Crystal record: H2YAlO4 (Pm)

H2YAlO4 was derived from HAlO2 (Pmn21) by replacing 50% of the Al by Ga in an ordered pattern, then replacing Ga by Y.

Structure relaxed by PBEsol in the program VASP. Also run on that structure: r2SCAN (VASP). Relaxed separately: the machine-learned potential MACE-MPA-0.

Computing times, on virtual CPUs of a shared server
Method | k-points | One run
PBEsol (VASP) | 9×6×6 | 2.9 min on 1 CPU
r2SCAN (VASP) | 9×6×6 | 6.7 min on 2 CPUs
MACE-MPA-0 | n/a | under 1 s on 1 CPU
One run is the wall time to compute the 8-atom cell from scratch, at fixed geometry with those k-points, plus any analysis of its bands, orbitals and charges, which differs between methods.

Band gap (eV): PBEsol gives 3.82, r2SCAN gives 4.54
Formation energy (eV/atom): PBEsol gives −2.473
Volume per atom (Å³): PBEsol gives 9.09, MACE-MPA-0 gives 9.54
Bulk modulus (GPa): MACE-MPA-0 gives 113
Harmonic-mean electron mass (m_e): PBEsol gives 0.602
Harmonic-mean hole mass (m_e): PBEsol gives 1.53

In PBEsol the gap is indirect; the valence edge is mainly O p; the conduction edge is mainly Y d.

At 0 K, MACE-MPA-0 finds no imaginary vibration in a supercell of 64 atoms.

The crystal is monoclinic (Pm). Its primitive cell in POSCAR format:
H2YAlO4
1.0
0 -3.165 0
-0.0878 0 -4.5644
5.0335 0 0.0646
H O Y Al
2 4 1 1
Direct
0.5 0.1911 0.982
0 0.7916 0.4709
0 0.5499 0.6639
0.5 0.5076 0.1155
0 0.9563 0.3297
0.5 0.9921 0.877
0.5 0.2798 0.494
0 0.7316 0.9979

Y has 6 O at 2.17 to 2.37 Å; Al has 6 O at 1.85 to 2.08 Å.